Hf2RuGe2 (P4/mbm)

The starting structure is a calculated one from the Alexandria database (agm005821146).

Method
The geometry is from r2SCAN (our DFT code, 500 eV cutoff) under symmetry constraints. Values from PBEsol (our DFT code) and the machine-learned potential SevenNet-0 follow a separate relaxation.

Computing times, on virtual CPUs of a shared AMD EPYC server
Method | k-points | One run
r2SCAN (our DFT code) | 5×5×8 | 77 s on 1 CPU
r2SCAN (VASP) | 5×5×8 | not given
PBEsol (our DFT code) | 5×5×8 | 42 s on 1 CPU
MS-PBEl (VASP) | 5×5×8 | not given
r2SCAN (our DFT code, second run) | 5×5×8 | 40 s on 1 CPU
HSE06 (our DFT code) | 5×5×8 | 93 s on 8 CPUs
SevenNet-0 | n/a | under 1 s on 1 CPU
One run is the wall time to compute the 10-atom cell from scratch, at fixed geometry with those k-points, plus any analysis of its bands, orbitals and charges, which differs between methods.

The density of states is a broadened average over interpolated bands, and can be 20% or more from the value at the Fermi level itself.

Structure
Tetragonal, P4/mbm (No. 127), with a = 6.419 Å, c = 4.129 Å
Ge 4h (0.138, 0.362, 1/2)
Ru 2b (0, 0, 1/2)
Hf 4g (0.327, 0.173, 0)

Properties
Formation energy (eV/atom): r2SCAN gives −0.729, PBEsol gives −0.731, SevenNet-0 gives −0.707
Volume per atom (Å³): r2SCAN gives 17.01, PBEsol gives 16.73, SevenNet-0 gives 17.34
Bulk modulus (GPa): PBEsol gives 177, SevenNet-0 gives 173
Density of states at E_F (states/eV per atom): r2SCAN gives 0.29, PBEsol gives 0.31
Shear modulus (GPa): PBEsol gives 83, SevenNet-0 gives 38
Debye temperature from elasticity (K): PBEsol gives 342, SevenNet-0 gives 236
Highest phonon at Γ (cm⁻¹): PBEsol gives 289, SevenNet-0 gives 252

It has no band gap in r2SCAN, and the states at the Fermi level are mainly Hf d and Ru d. It has none in HSE06 either.

Stability
At 0 K, PBEsol finds it unstable, with imaginary vibration at the zone centre (down to 53i cm⁻¹).